Relaxed structures: Au4Ag

In Au4Ag, a fraction x of the Au atoms was replaced by Pt. Every composition used one cell of 10 atoms with 8 of these sites, and the atoms and the lattice relaxed.

Au4Ag (P-1), relaxed in PBEsol (VASP):
{"group": "P-1", "cell": {"a": 2.882, "b": 4.973, "c": 6.449, "alpha": 97.47, "beta": 102.84, "gamma": 106.46}, "sites": [["Ag", "1a", 0, 0, 0], ["Au", "2i", 0.2012, 0.8019, 0.6], ["Au", "2i", 0.3981, 0.5973, 0.1985]]}

Pt4Ag (P-1), relaxed in PBEsol (VASP):
{"group": "P-1", "cell": {"a": 2.756, "b": 4.833, "c": 6.277, "alpha": 74.63, "beta": 77.33, "gamma": 73.43}, "sites": [["Ag", "1a", 0, 0, 0], ["Pt", "2i", 0.1975, 0.4071, 0.1982], ["Pt", "2i", 0.3958, 0.7993, 0.4088]]}
